Relaxed structures from a DFT study of Y on Ti's site in TiO2 (P42/mnm)

They can include metastable forms and reference structures, such as a clean host or a free molecule. Learned potentials proposed many of the starting structures, and made any amorphous part.

A periodic cell (O52Ti25Y, charge -1), relaxed in r2SCAN:
78
Lattice="9.1927 0 -2.9531 0 4.5963 -8.8593 4.5963 9.1927 0" pbc="T T T"
Ti 6.881 6.906 -10.315
O 10.085 8.276 -10.306
O 8.269 10.067 -10.341
Ti 11.483 11.437 -10.33
O 10.082 12.873 -10.311
O 8.217 5.566 -10.037
Ti 4.62 4.627 -8.853
O 1.542 6.079 -8.856
O 3.248 7.846 -8.856
Ti 4.637 9.198 -8.868
Ti 9.143 9.219 -8.852
O 5.984 10.636 -8.857
O 7.764 12.43 -8.863
O 12.369 12.371 -8.861
Ti 9.22 4.601 -8.775
O 5.941 6.029 -8.825
O 10.616 5.993 -8.849
O 7.76 7.83 -8.827
O 10.553 10.576 -8.848
O 5.481 3.702 -7.401
O 3.701 5.504 -7.36
Ti 6.936 6.873 -7.358
Ti 11.459 6.92 -7.384
Ti 2.322 6.955 -7.374
O 5.512 8.31 -7.396
O 10.08 8.287 -7.379
O 3.702 10.097 -7.39
O 8.274 10.09 -7.375
O 12.885 10.106 -7.45
Ti 11.497 11.502 -7.404
Ti 6.883 11.557 -7.37
O 8.288 5.507 -7.317
O 0.929 3.655 -7.198
O 3.237 3.184 -5.885
O 7.748 3.231 -5.935
Ti 9.192 4.537 -5.859
Ti 4.567 4.594 -5.916
O 5.995 5.987 -5.902
O 10.572 5.969 -5.919
O 3.215 7.809 -5.886
O 7.796 7.793 -5.895
Ti 4.638 9.193 -5.937
Ti 9.186 9.216 -5.912
O 6.028 10.571 -5.887
O 10.531 10.615 -5.935
O 12.814 10.167 -4.725
O 5.513 8.276 -4.486
O 10.095 8.278 -4.454
Ti 2.308 2.252 -4.407
Ti 6.837 2.297 -4.447
O 0.903 3.664 -4.363
O 5.506 3.699 -4.425
O 10.094 3.67 -4.419
O 3.702 5.498 -4.435
O 8.277 5.461 -4.401
Ti 11.451 6.84 -4.441
Ti 6.889 6.868 -4.436
O 8.317 10.087 -4.406
Y 9.088 0.108 -2.952
O 6.065 1.332 -2.951
O 1.44 1.39 -2.951
O 7.836 3.104 -2.952
O 3.23 3.212 -2.967
Ti 4.588 4.631 -2.971
O 10.547 5.929 -2.953
O 6.008 5.978 -2.967
O 12.269 7.686 -2.955
O 3.187 7.767 -2.961
O 7.837 7.766 -2.97
Ti 4.569 9.179 -3.035
Ti 9.167 4.584 -2.927
Ti 9.204 9.124 -2.95
O 5.526 8.253 -1.66
O 3.731 0.911 -1.507
Ti 2.361 2.313 -1.48
O 5.513 3.711 -1.486
O 3.701 5.499 -1.487
Ti 6.847 6.95 -1.473

A periodic cell (O52Ti25Y, charge +1), relaxed in r2SCAN:
78
Lattice="9.1927 0 -2.9531 0 4.5963 -8.8593 4.5963 9.1927 0" pbc="T T T"
Ti 6.846 6.981 -10.263
O 10.078 8.174 -10.324
O 8.285 10.042 -10.329
Ti 11.453 11.397 -10.282
O 10.101 12.849 -10.31
O 8.241 5.684 -9.915
Ti 4.618 4.664 -8.887
O 3.115 7.673 -8.868
Ti 4.589 9.21 -8.866
O 5.939 10.651 -8.89
O 7.816 12.393 -8.863
O 12.379 12.367 -8.881
Ti 9.269 4.634 -8.786
O 5.943 6.035 -8.802
O 7.717 7.878 -8.796
Ti 9.17 9.151 -8.781
O 10.563 10.548 -8.832
O 12.895 10.125 -7.452
O 5.494 3.735 -7.407
O 3.665 5.5 -7.386
O 5.468 8.284 -7.403
O 10.091 8.272 -7.354
O 3.661 10.017 -7.388
O 8.278 10.076 -7.391
Ti 11.478 11.549 -7.418
Ti 6.813 11.643 -7.411
O 0.888 3.736 -7.289
O 8.296 5.52 -7.293
Ti 6.914 6.862 -7.328
Ti 11.463 6.893 -7.244
Ti 2.455 7.025 -7.172
O 3.227 3.211 -5.946
O 7.713 3.269 -5.941
Ti 9.12 4.546 -5.866
Ti 4.577 4.588 -5.93
O 1.482 6.004 -5.863
O 5.984 5.998 -5.88
O 10.574 5.952 -5.895
O 7.777 7.803 -5.871
Ti 4.728 9.246 -5.942
Ti 9.151 9.275 -5.907
O 6.028 10.605 -5.943
O 10.507 10.649 -5.95
O 3.241 7.832 -5.81
O 12.794 10.258 -4.797
Ti 6.785 2.317 -4.469
O 5.52 8.302 -4.469
O 10.118 8.268 -4.471
Ti 2.318 2.32 -4.436
O 10.074 3.582 -4.407
O 0.904 3.692 -4.368
O 5.483 3.726 -4.399
O 8.261 5.436 -4.376
O 3.695 5.501 -4.429
Ti 11.393 6.816 -4.367
Ti 6.907 6.91 -4.424
O 8.357 10.11 -4.401
O 1.442 1.401 -3.092
Ti 4.533 9.259 -3.076
O 3.217 3.198 -2.989
Ti 4.594 4.714 -2.965
O 7.848 7.766 -2.956
Ti 9.26 9.118 -2.961
Y 8.709 0.237 -2.908
O 6.229 1.24 -2.946
O 7.819 3.094 -2.934
Ti 9.216 4.469 -2.949
O 10.518 5.91 -2.928
O 5.926 6.108 -2.879
O 12.313 7.578 -2.942
O 3.272 7.745 -2.888
O 3.878 0.965 -1.573
Ti 2.39 2.287 -1.587
O 5.467 3.704 -1.488
O 3.626 5.41 -1.465
Ti 7.047 6.823 -1.449
O 5.737 8.692 -1.421
O 1.557 0.708 -0.681

A periodic cell (O52Ti25Y, charge +1), relaxed in r2SCAN:
78
Lattice="9.1927 0 -2.9531 0 4.5963 -8.8593 4.5963 9.1927 0" pbc="T T T"
Ti 6.532 6.895 -10.368
Ti 11.474 11.452 -10.4
O 10.141 8.288 -10.33
O 8.229 9.995 -10.296
O 10.063 12.842 -10.311
O 8.323 6.11 -9.754
O 8 7.37 -9.058
Ti 4.546 4.555 -8.862
O 3.27 7.81 -8.855
Ti 9.298 9.302 -8.865
O 12.38 12.473 -8.897
O 5.903 6.004 -8.828
O 1.545 6.052 -8.85
Ti 4.546 9.218 -8.814
O 10.595 10.598 -8.843
O 5.938 10.656 -8.838
O 7.744 12.404 -8.849
Ti 9.317 4.553 -8.63
O 12.919 10.125 -7.456
O 5.491 3.697 -7.414
O 3.712 5.48 -7.354
Ti 2.35 6.873 -7.351
O 5.583 8.313 -7.43
O 10.093 8.277 -7.39
O 8.229 9.986 -7.445
O 3.703 10.091 -7.362
Ti 11.607 11.529 -7.431
Ti 6.758 11.597 -7.356
O 8.298 5.469 -7.279
Ti 6.84 6.776 -7.271
O 0.859 3.74 -7.248
Ti 9.172 9.214 -5.975
O 10.519 10.63 -5.981
O 3.219 3.164 -5.906
O 7.741 3.257 -5.929
Ti 4.579 4.493 -5.942
O 5.998 5.95 -5.88
O 1.482 5.974 -5.87
O 10.59 5.968 -5.915
O 3.244 7.807 -5.893
O 7.781 7.759 -5.91
Ti 4.67 9.19 -5.896
O 6.023 10.592 -5.885
Ti 9.228 4.63 -5.773
O 12.819 10.198 -4.763
Ti 6.824 2.334 -4.551
O 3.706 5.502 -4.457
O 10.065 8.249 -4.478
O 5.53 8.28 -4.466
Ti 2.373 2.212 -4.37
O 5.471 3.684 -4.39
O 10.091 3.657 -4.393
O 8.275 5.465 -4.364
Ti 6.926 6.896 -4.384
Ti 11.409 6.856 -4.421
Ti 2.346 6.964 -4.426
O 8.344 10.084 -4.411
O 0.922 3.662 -4.329
O 6.183 1.191 -2.968
O 7.8 3.051 -2.964
O 3.22 3.221 -2.957
Ti 4.509 4.707 -2.983
O 12.285 7.731 -2.953
O 3.216 7.766 -2.952
Ti 9.193 9.08 -2.962
Ti 4.617 9.158 -2.952
O 1.474 1.369 -2.945
Ti 9.091 4.468 -2.852
O 5.968 6.022 -2.95
O 10.546 5.955 -2.944
O 7.804 7.768 -2.931
Y 8.865 0.369 -2.847
O 3.79 0.934 -1.533
Ti 2.343 2.318 -1.459
O 5.502 3.772 -1.484
O 3.674 5.499 -1.468
O 5.475 8.318 -1.507
Ti 6.753 6.953 -1.428

A periodic cell (O128Ti63Y, charge -1), relaxed in r2SCAN:
192
Lattice="-9.1927 -9.1927 0 9.1927 -9.1927 0 0 -9.1927 11.8124" pbc="T T T"
Y -0.083 -18.297 0.001
O -1.351 -15.25 0.003
O 3.235 -15.147 0.001
Ti -4.624 -13.757 0.003
Ti 0.015 -13.796 0.001
O -3.2 -12.388 0.002
O 1.407 -12.401 0.003
O -6.028 -10.559 0.002
O -1.395 -10.592 0.002
O 3.21 -10.597 0.001
Ti -4.596 -9.187 0.004
Ti 0.004 -9.193 0.002
Ti 4.606 -9.215 0.004
O -3.198 -7.793 0.002
O 1.403 -7.794 0.002
O 6.061 -7.841 0.001
O -7.666 -7.69 0.003
O -1.396 -5.99 0.002
O 3.199 -5.989 0.002
Ti -4.591 -4.596 0.002
Ti 0.007 -4.592 0.002
O -3.231 -3.235 0.002
O 1.372 -3.162 0.002
O -1.502 -1.519 0.001
Ti -2.306 -16.066 1.502
Ti 2.334 -16.043 1.485
O -3.7 -14.681 1.471
O 0.908 -14.685 1.495
O -5.497 -12.884 1.482
O -0.902 -12.899 1.464
O 3.699 -12.887 1.489
Ti -6.918 -11.455 1.494
Ti -2.3 -11.489 1.476
Ti 2.311 -11.496 1.484
Ti 6.883 -11.526 1.493
O -3.699 -10.096 1.472
O 0.906 -10.096 1.469
O 5.495 -10.099 1.494
O -5.478 -8.282 1.488
O -0.897 -8.291 1.471
O 3.71 -8.289 1.464
Ti -2.297 -6.886 1.478
Ti 2.305 -6.896 1.476
O -3.691 -5.499 1.488
O 0.908 -5.492 1.472
O -0.903 -3.711 1.489
O -8.252 -10.133 1.678
O -0.972 -17.409 1.766
O -1.396 -10.594 2.944
Ti 0.005 -9.193 2.939
O 1.405 -7.794 2.944
Ti 0.02 -18.381 3.037
O 1.426 -16.976 2.97
O -3.248 -16.95 2.989
O 3.216 -15.172 2.984
O -1.432 -15.133 2.988
Ti -4.593 -13.788 2.952
Ti -0.015 -13.78 2.963
Ti 4.603 -13.786 2.962
O -7.773 -12.418 2.979
O -3.195 -12.392 2.951
O 1.399 -12.389 2.951
O 5.986 -12.405 2.983
O -5.964 -10.606 2.979
O 3.201 -10.588 2.951
O 7.787 -10.613 2.969
Ti -4.6 -9.191 2.958
Ti 4.612 -9.174 2.957
O -3.194 -7.796 2.952
O -1.392 -5.995 2.951
O 3.204 -5.996 2.951
Ti 0.017 -4.596 2.964
O 3.7 -17.489 4.435
Ti 2.295 -16.088 4.438
O -3.7 -14.681 4.439
O 0.895 -14.692 4.431
O 5.501 -14.691 4.436
O -5.49 -12.891 4.435
O -0.889 -12.874 4.438
O 3.698 -12.886 4.434
O 8.301 -12.889 4.435
Ti -6.881 -11.501 4.444
Ti -2.302 -11.488 4.43
Ti 2.312 -11.493 4.424
Ti 6.905 -11.482 4.435
O -3.684 -10.088 4.433
O 0.906 -10.097 4.404
O 5.504 -10.085 4.432
O -0.899 -8.29 4.404
O 3.687 -8.301 4.437
Ti -2.3 -6.892 4.421
Ti 2.307 -6.894 4.431
O 0.9 -5.507 4.435
O 0.914 -19.296 4.506
O -0.908 -17.473 4.509
Ti -2.289 -16.086 4.453
Ti 0.006 -22.976 5.911
O -1.397 -19.784 5.921
Ti -4.594 -18.386 5.907
Ti 0.006 -18.388 5.948
O -3.207 -16.979 5.92
O 1.403 -16.984 5.92
O 5.986 -16.98 5.895
O -5.991 -15.186 5.9
O -1.402 -15.175 5.921
O 3.201 -15.185 5.917
O 7.79 -15.175 5.896
Ti -4.59 -13.796 5.902
Ti 0.01 -13.786 5.91
Ti 4.604 -13.79 5.911
O -7.783 -12.402 5.918
O -3.196 -12.391 5.899
O 1.409 -12.402 5.897
O 5.997 -12.392 5.916
O -5.979 -10.599 5.918
O -1.399 -10.593 5.896
O 3.213 -10.598 5.898
Ti -4.592 -9.195 5.908
Ti 0.005 -9.194 5.87
O 1.403 -7.793 5.895
O 0.913 -10.103 7.31
O -0.909 -8.281 7.306
O -0.888 -22.069 7.379
Ti -2.292 -20.692 7.384
Ti 2.31 -20.691 7.394
O -3.683 -19.281 7.381
O 0.907 -19.288 7.412
O -5.492 -17.491 7.383
O -0.899 -17.483 7.412
O 3.687 -17.494 7.379
Ti -6.899 -16.099 7.38
Ti -2.301 -16.083 7.395
Ti 2.303 -16.086 7.386
Ti 6.894 -16.074 7.364
O -8.297 -14.694 7.384
O -3.692 -14.691 7.381
O 0.899 -14.699 7.382
O 5.49 -14.682 7.377
O -5.495 -12.887 7.382
O -0.892 -12.889 7.383
O 3.702 -12.891 7.38
Ti -2.292 -11.487 7.378
Ti 2.306 -11.496 7.374
O -3.69 -10.085 7.385
O -7.767 -16.978 8.846
O 5.944 -16.951 8.828
O -5.979 -15.174 8.833
O 7.76 -15.135 8.827
O -3.208 -12.407 8.833
O 1.418 -12.419 8.837
O -1.407 -10.614 8.846
O 3.229 -10.608 8.836
Ti -0.01 -9.199 8.778
Ti -0.007 -22.997 8.863
O -3.195 -21.585 8.864
O 1.399 -21.584 8.865
O -1.395 -19.787 8.871
O 3.2 -19.782 8.866
Ti -4.591 -18.401 8.854
Ti 0.003 -18.386 8.878
Ti 4.6 -18.371 8.858
O -3.193 -16.99 8.864
O 1.404 -16.987 8.872
O -1.393 -15.188 8.865
O 3.203 -15.188 8.865
Ti -4.597 -13.791 8.854
Ti 0.01 -13.785 8.858
Ti 4.589 -13.778 8.866
O 8.22 -17.408 10.05
O 0.941 -10.132 10.137
O 0.908 -23.879 10.323
O 3.698 -22.08 10.327
Ti -2.295 -20.686 10.339
Ti 2.304 -20.694 10.334
O -3.698 -19.29 10.345
O 0.906 -19.289 10.347
O 5.495 -19.293 10.322
O -5.477 -17.476 10.326
O -0.898 -17.484 10.345
Ti -6.852 -16.072 10.324
Ti -2.301 -16.081 10.337
Ti 2.305 -16.087 10.34
Ti 6.866 -16.074 10.315
O -3.692 -14.693 10.328
O 0.908 -14.684 10.345
O 5.492 -14.681 10.343
O -0.905 -12.903 10.327
O 3.694 -12.884 10.334
Ti -2.329 -11.532 10.33
Ti 2.263 -11.454 10.325
O -0.902 -22.093 10.351
O 3.71 -17.481 10.352

A periodic cell (O128Ti63Y, charge +1), relaxed in r2SCAN:
192
Lattice="-9.1927 -9.1927 0 9.1927 -9.1927 0 0 -9.1927 11.8124" pbc="T T T"
Ti -0.056 -13.875 0.006
O 1.393 -12.403 0.002
O -1.38 -10.617 0.012
O 7.704 -10.647 0.002
O -6.039 -10.54 0.016
Ti -0.001 -9.194 0.034
O -3.192 -7.794 0.01
O 1.406 -7.794 0.005
O -7.678 -7.712 0.009
O -1.389 -5.995 0.006
O 3.184 -5.962 0.004
Ti -4.577 -4.609 0.013
Ti 0.007 -4.594 0.001
O 1.356 -3.136 0.014
Y -0.337 -18.007 0.089
Ti -2.651 -16.057 1.424
Ti 2.302 -11.505 1.432
O 3.737 -8.268 1.437
Ti 2.384 -16.091 1.487
O 0.958 -14.69 1.451
O -3.739 -14.622 1.454
O -0.937 -12.996 1.497
O 3.705 -12.879 1.483
O -5.541 -12.843 1.492
Ti -2.295 -11.515 1.475
Ti 6.892 -11.518 1.468
Ti -7.018 -11.363 1.496
O -3.684 -10.106 1.474
O 0.915 -10.101 1.476
O 5.471 -10.12 1.492
O -5.449 -8.286 1.488
O -0.898 -8.299 1.481
Ti -2.289 -6.884 1.485
Ti 2.298 -6.891 1.472
O -3.677 -5.488 1.492
O 0.913 -5.478 1.477
O -0.903 -3.698 1.488
O -8.349 -10.021 1.607
O -0.859 -16.865 2.055
O -1.177 -15.614 2.757
Ti 0.159 -13.755 2.933
O -3.224 -12.382 2.94
O 1.404 -12.401 2.945
O -1.372 -10.631 2.943
O 3.18 -10.591 2.947
O 7.79 -10.516 2.937
O 1.411 -7.796 2.938
O -3.279 -16.968 2.968
O 1.491 -17.012 2.995
O 3.23 -15.164 2.981
Ti 4.615 -13.759 2.965
Ti -4.658 -13.74 2.955
O -7.798 -12.369 2.975
O 6.009 -12.382 2.986
O -5.997 -10.575 2.976
Ti -4.573 -9.216 2.961
Ti 0.009 -9.204 2.961
Ti 4.546 -9.229 2.953
O -3.185 -7.793 2.951
O -1.386 -5.988 2.951
O 3.213 -5.988 2.95
Ti 0.014 -4.586 2.961
Ti 0.115 -18.433 3.176
O 3.734 -17.489 4.439
Ti 2.351 -16.088 4.445
O -3.63 -14.686 4.382
O 0.913 -14.716 4.424
O 5.505 -14.678 4.433
O -0.944 -13.011 4.355
O -5.484 -12.9 4.448
O 3.694 -12.873 4.428
O 8.31 -12.86 4.426
Ti -6.84 -11.539 4.445
Ti -2.291 -11.525 4.419
Ti 6.92 -11.451 4.428
O -3.672 -10.106 4.43
O 0.917 -10.095 4.407
O 5.496 -10.081 4.427
O -0.901 -8.296 4.405
O 3.676 -8.314 4.44
Ti -2.291 -6.885 4.404
Ti 2.3 -6.897 4.433
O 0.908 -5.489 4.426
O 0.933 -19.296 4.542
O -0.908 -17.512 4.545
Ti -2.378 -16.199 4.54
Ti 2.318 -11.482 4.461
Ti 0.014 -22.96 5.907
O -1.391 -19.776 5.934
O -3.213 -17.013 5.937
O 1.412 -16.988 5.924
O 5.989 -16.973 5.885
O -5.962 -15.194 5.884
O -1.41 -15.225 5.897
O 3.212 -15.181 5.928
O 7.793 -15.166 5.885
Ti -4.536 -13.841 5.923
Ti -0.018 -13.815 5.89
Ti 4.618 -13.78 5.907
O -7.773 -12.394 5.915
O -3.189 -12.409 5.892
O 1.373 -12.399 5.883
O 6 -12.371 5.899
O -5.968 -10.602 5.911
O -1.373 -10.63 5.873
O 3.193 -10.608 5.91
Ti -4.571 -9.191 5.908
Ti 0.003 -9.196 5.89
Ti 4.556 -9.234 5.915
O 1.403 -7.785 5.895
Ti -0.004 -18.359 6.038
Ti 6.917 -16.097 7.32
O 0.906 -10.096 7.323
O -0.916 -8.282 7.305
O -0.883 -22.065 7.375
Ti -2.293 -20.691 7.383
Ti 2.352 -20.672 7.378
O -3.704 -19.297 7.387
O 0.917 -19.295 7.433
O -5.484 -17.487 7.375
O -0.893 -17.478 7.444
O 3.688 -17.506 7.372
Ti -6.895 -16.082 7.383
Ti 2.296 -16.087 7.388
O -8.295 -14.69 7.377
O -3.674 -14.703 7.387
O 0.894 -14.7 7.378
O 5.486 -14.661 7.37
O -5.472 -12.898 7.361
O -0.904 -12.92 7.365
O 3.681 -12.876 7.38
Ti -2.283 -11.49 7.376
Ti 2.267 -11.519 7.41
O -3.672 -10.085 7.384
Ti -2.267 -16.062 7.459
O -7.747 -16.988 8.836
O 5.928 -16.93 8.808
O -5.975 -15.17 8.837
O 7.738 -15.108 8.803
Ti 4.588 -13.779 8.838
O -3.199 -12.404 8.834
O -1.384 -10.625 8.837
O 3.169 -10.57 8.847
Ti 0.011 -9.2 8.831
Ti 0.017 -22.969 8.86
O -3.193 -21.591 8.867
O 1.408 -21.599 8.853
O -1.393 -19.789 8.876
O 3.201 -19.789 8.869
Ti -4.604 -18.399 8.852
Ti 0.023 -18.407 8.933
Ti 4.597 -18.369 8.851
O -3.187 -16.992 8.867
O 1.411 -16.991 8.882
O -1.387 -15.192 8.878
O 3.203 -15.183 8.863
Ti -4.601 -13.774 8.873
Ti 0.012 -13.779 8.86
O 1.368 -12.37 8.863
O 8.203 -17.359 9.992
Ti 6.839 -15.982 10.214
O 0.893 -23.902 10.317
O 3.702 -22.084 10.334
Ti -2.29 -20.692 10.337
Ti 2.277 -20.736 10.32
O -3.698 -19.296 10.341
O 5.491 -19.304 10.306
O -5.466 -17.478 10.332
Ti -6.857 -16.082 10.332
Ti 2.313 -16.081 10.341
O -3.68 -14.69 10.328
O 0.911 -14.673 10.341
O -0.906 -12.905 10.332
O 3.654 -12.836 10.304
Ti -2.306 -11.514 10.328
O 0.859 -10.035 10.297
O -0.902 -22.105 10.35
O 0.913 -19.299 10.362
O -0.896 -17.493 10.361
O 3.729 -17.472 10.363
Ti -2.313 -16.098 10.369
O 5.448 -14.665 10.362
Ti 2.183 -11.353 10.359
O -1.385 -24.491 11.797
O -3.22 -21.575 11.81
O 3.204 -19.803 11.803
Ti 4.578 -18.462 11.799
Ti -4.583 -18.4 11.808
O 6.164 -17.151 11.794
O -5.935 -15.167 11.809
Ti 4.451 -13.637 11.768
O -3.211 -12.417 11.81

A periodic cell (O52Ti25Y, charge +1), relaxed in HSE06:
78
Lattice="9.1927 0 -2.9531 0 4.5963 -8.8593 4.5963 9.1927 0" pbc="T T T"
Ti 6.526 6.899 -10.377
Ti 11.473 11.458 -10.415
O 10.136 8.294 -10.333
O 8.254 9.984 -10.296
O 10.058 12.853 -10.314
O 8.307 6.091 -9.766
O 7.999 7.315 -9.082
Ti 4.549 4.561 -8.863
O 3.269 7.812 -8.854
Ti 9.321 9.322 -8.867
O 7.74 12.399 -8.851
O 12.377 12.461 -8.884
O 5.896 6.014 -8.83
O 1.542 6.078 -8.846
Ti 4.542 9.218 -8.81
O 10.601 10.605 -8.845
O 5.949 10.664 -8.842
Ti 9.325 4.547 -8.605
O 12.922 10.121 -7.457
O 5.477 3.706 -7.408
O 3.708 5.471 -7.354
Ti 2.36 6.875 -7.351
O 5.569 8.32 -7.429
O 10.094 8.283 -7.388
O 8.258 9.977 -7.439
O 3.712 10.087 -7.367
Ti 11.618 11.54 -7.433
Ti 6.75 11.605 -7.356
O 8.301 5.458 -7.274
Ti 6.828 6.765 -7.26
O 0.862 3.737 -7.23
Ti 9.177 9.207 -5.982
O 10.533 10.63 -5.975
O 3.214 3.162 -5.909
O 7.739 3.235 -5.926
Ti 4.565 4.478 -5.939
O 1.48 5.987 -5.869
O 6.001 5.962 -5.887
O 10.592 5.982 -5.907
O 7.772 7.746 -5.911
O 3.238 7.804 -5.894
Ti 4.679 9.192 -5.889
O 6.031 10.596 -5.889
Ti 9.228 4.649 -5.756
O 12.819 10.179 -4.752
Ti 6.816 2.333 -4.551
O 5.524 8.29 -4.468
O 10.063 8.257 -4.466
Ti 2.384 2.191 -4.364
O 5.468 3.691 -4.404
O 10.09 3.667 -4.399
O 3.709 5.497 -4.446
O 8.283 5.465 -4.368
Ti 6.928 6.903 -4.378
Ti 11.408 6.861 -4.422
Ti 2.343 6.967 -4.437
O 8.337 10.07 -4.419
O 0.923 3.677 -4.327
O 6.146 1.227 -2.969
O 7.797 3.059 -2.972
O 3.222 3.204 -2.958
Ti 4.512 4.711 -2.992
O 5.984 6.02 -2.95
O 3.201 7.766 -2.958
Ti 9.189 9.078 -2.956
Ti 4.6 9.159 -2.954
O 1.471 1.39 -2.949
O 10.566 5.965 -2.942
O 12.277 7.733 -2.946
O 7.802 7.763 -2.94
Y 8.905 0.342 -2.847
Ti 9.084 4.453 -2.849
O 3.764 0.908 -1.526
Ti 2.346 2.323 -1.457
O 5.499 3.772 -1.479
O 3.684 5.498 -1.477
O 5.475 8.323 -1.527
Ti 6.742 6.959 -1.426

A periodic cell (O52Ti25Y, charge -1), relaxed in HSE06:
78
Lattice="9.1927 0 -2.9531 0 4.5963 -8.8593 4.5963 9.1927 0" pbc="T T T"
Ti 6.887 6.9 -10.315
O 10.084 8.282 -10.312
O 8.28 10.055 -10.336
Ti 11.475 11.43 -10.332
O 10.07 12.881 -10.316
O 8.224 5.56 -10.046
Ti 4.621 4.627 -8.852
O 1.547 6.104 -8.856
O 3.25 7.845 -8.856
Ti 4.636 9.199 -8.869
Ti 9.147 9.212 -8.85
O 5.98 10.649 -8.859
O 7.748 12.424 -8.86
O 12.355 12.362 -8.862
Ti 9.217 4.609 -8.777
O 5.949 6.031 -8.826
O 10.621 6.008 -8.847
O 7.755 7.821 -8.826
O 10.558 10.578 -8.85
O 5.475 3.709 -7.402
O 3.708 5.496 -7.36
Ti 6.936 6.875 -7.358
Ti 11.461 6.919 -7.383
Ti 2.327 6.961 -7.375
O 5.502 8.324 -7.393
O 10.077 8.291 -7.374
O 3.704 10.094 -7.388
O 8.289 10.08 -7.376
O 12.89 10.099 -7.449
Ti 11.497 11.501 -7.409
Ti 6.88 11.554 -7.363
O 8.291 5.503 -7.319
O 0.937 3.654 -7.173
O 3.231 3.18 -5.887
O 7.743 3.222 -5.939
Ti 9.188 4.54 -5.864
Ti 4.57 4.591 -5.917
O 6.003 5.995 -5.902
O 10.578 5.975 -5.918
O 3.208 7.804 -5.887
O 7.789 7.786 -5.899
Ti 4.635 9.196 -5.933
Ti 9.189 9.216 -5.909
O 6.036 10.577 -5.878
O 10.54 10.617 -5.931
O 12.822 10.155 -4.718
O 5.504 8.284 -4.488
Ti 2.306 2.258 -4.4
Ti 6.844 2.292 -4.449
O 0.893 3.678 -4.364
O 5.501 3.7 -4.426
O 10.087 3.68 -4.426
O 3.713 5.488 -4.434
O 8.281 5.455 -4.406
Ti 11.447 6.836 -4.44
Ti 6.886 6.869 -4.441
O 10.084 8.283 -4.446
O 8.319 10.081 -4.409
Y 9.111 0.083 -2.951
O 6.067 1.342 -2.952
O 1.448 1.407 -2.95
O 3.226 3.209 -2.962
Ti 4.591 4.625 -2.972
O 10.545 5.931 -2.955
O 6.014 5.983 -2.975
O 12.253 7.67 -2.953
O 3.177 7.762 -2.961
O 7.828 7.762 -2.973
Ti 4.566 9.182 -3.034
O 7.828 3.102 -2.95
Ti 9.168 4.585 -2.929
Ti 9.196 9.128 -2.948
O 5.536 8.252 -1.681
O 3.732 0.906 -1.499
Ti 2.365 2.32 -1.476
O 5.51 3.718 -1.479
O 3.707 5.493 -1.493
Ti 6.845 6.95 -1.479

A periodic cell (O52Ti25Y, net moment 1 μB), relaxed in HSE06:
78
Lattice="9.1927 0 -2.9531 0 4.5963 -8.8593 4.5963 9.1927 0" pbc="T T T"
Ti 6.887 6.909 -10.301
O 10.094 8.268 -10.311
O 8.296 10.036 -10.332
Ti 11.472 11.423 -10.333
O 10.074 12.883 -10.314
O 8.223 5.565 -10.024
Ti 4.617 4.643 -8.867
O 1.55 6.081 -8.866
O 3.247 7.835 -8.858
Ti 4.617 9.218 -8.895
O 10.559 10.582 -8.853
O 5.981 10.657 -8.871
O 7.751 12.418 -8.874
O 12.35 12.37 -8.858
Ti 9.209 4.589 -8.772
O 5.945 6.035 -8.818
O 10.63 6.006 -8.829
O 7.762 7.822 -8.819
Ti 9.208 9.155 -8.798
O 12.872 10.113 -7.469
O 5.463 3.712 -7.398
O 3.702 5.491 -7.36
Ti 2.341 6.946 -7.372
Ti 6.936 6.883 -7.35
Ti 11.476 6.885 -7.383
O 5.506 8.324 -7.406
O 10.092 8.296 -7.36
O 3.705 10.092 -7.394
O 8.294 10.074 -7.385
Ti 6.862 11.571 -7.362
Ti 11.449 11.553 -7.408
O 8.293 5.508 -7.316
O 0.929 3.67 -7.194
Ti 4.65 9.174 -5.983
O 3.221 3.179 -5.877
O 7.728 3.238 -5.939
Ti 4.567 4.603 -5.91
Ti 9.154 4.576 -5.864
O 5.996 6 -5.895
O 10.586 5.987 -5.921
O 3.213 7.798 -5.892
O 7.78 7.789 -5.889
Ti 9.158 9.252 -5.895
O 6.033 10.58 -5.89
O 10.528 10.631 -5.926
O 12.809 10.182 -4.718
Ti 6.835 2.304 -4.452
O 5.492 8.299 -4.493
Ti 2.284 2.272 -4.406
O 0.884 3.668 -4.356
O 5.493 3.715 -4.421
O 10.087 3.679 -4.429
O 3.712 5.498 -4.427
O 8.284 5.452 -4.392
Ti 6.855 6.901 -4.426
Ti 11.437 6.852 -4.431
O 10.08 8.287 -4.445
O 8.311 10.08 -4.399
Ti 4.481 9.266 -3.119
O 3.214 3.201 -2.969
Ti 9.217 4.527 -2.966
Ti 4.582 4.609 -2.968
O 12.272 7.666 -2.958
O 7.817 7.768 -2.953
Ti 9.223 9.134 -2.954
Y 9.056 0.134 -2.939
O 6.069 1.348 -2.944
O 1.436 1.366 -2.931
O 7.831 3.098 -2.94
O 10.548 5.934 -2.948
O 6.003 6.002 -2.948
O 3.218 7.774 -2.931
O 5.552 8.24 -1.689
O 3.741 0.91 -1.5
Ti 2.375 2.301 -1.469
O 5.507 3.725 -1.482
O 3.692 5.482 -1.493
Ti 7.028 6.78 -1.469
